Computed properties of NaLi3NpO5 (Cm)

This crystal was derived from Na4NpO5 (I4/m) by replacing 75% of the Na by Li in an ordered pattern.

Our DFT code relaxed the cell in PBEsol, with our DFT code's soft PAW datasets, plane waves to 420 eV, Gaussian smearing of 0.02 eV. That geometry also served for the hybrid HSE06 (VASP).

Computing times, on virtual CPUs of a shared AMD EPYC server
Method | k-points | One run
PBEsol (our DFT code) | 6×6×6 | 2.6 min on 1 CPU
HSE06 (VASP) | 3×3×3 | not given
HISS (our DFT code) | 4×4×4 | 2.4 min on 4 CPUs
One run is the wall time to compute the 10-atom cell from scratch, at fixed geometry with those k-points, plus any analysis of its bands, orbitals and charges, which differs between methods. Semilocal runs correct the energies, forces and stresses of HISS (our DFT code) for a coarse k-mesh, and a single run's time leaves them out.

In compounds of U, Np and Pu the orbital moment opposes the spin and is usually the larger, so a spin moment doesn't compare with a measured moment. Spin-orbit coupling is strong in a 5f shell, and a method leaves it out unless its name or settings say otherwise. Spin-orbit coupling splits 5f bands by about 1 eV, so the gaps, masses and densities of states of a method without it are rough. PBEsol: Without a Hubbard U, the 5f levels lie too near the Fermi level, and PBEsol's volumes for magnetic 5f compounds are typically 4 to 5% below the measured ones. HSE06: A partly filled 5f shell can settle in one of several states, which need not be the lowest, nor the same in every cell. Bulk NaLi3NpO5 was computed with parallel spins. At its relaxed geometry under PBEsol, the lower of two antiparallel starts ends within 15 meV per magnetic atom, so the true order is left open.

Property | PBEsol | HSE06
Band gap (eV) | 0.66 | 3.87
Formation energy (eV/atom) | −2.349 | n/a
Spin moment per atom (μB) | 0.10 | 0.10
Volume per atom (Å³) | 10.63 | n/a

In PBEsol the valence edge is mainly Np f; the conduction edge is mainly Np f. The hybrid HISS in our DFT code disagrees on the band gap, giving 4.92 eV.

At 0 K, PBEsol finds no imaginary vibration at the zone centre. Its PBEsol energy of mixing from Na4NpO5 and Li4NpO5 in the I4/m structure is +28 meV/atom.

Monoclinic, Cm (No. 8), with a = 9.711 Å, b = 4.439 Å, c = 6.845 Å, β = 133.9°
O 2a (0.494, 0, 0.980), 2a (0.275, 0, 0.189), 2a (0.924, 0, 0.640), 2a (0.088, 0, 0.362), 2a (0.736, 0, 0.837)
Li 2a (0.198, 0, 0.800), 2a (0.389, 0, 0.590), 2a (0.807, 0, 0.202)
Na 2a (0.587, 0, 0.403)
Np 2a (0.002, 0, 0.998)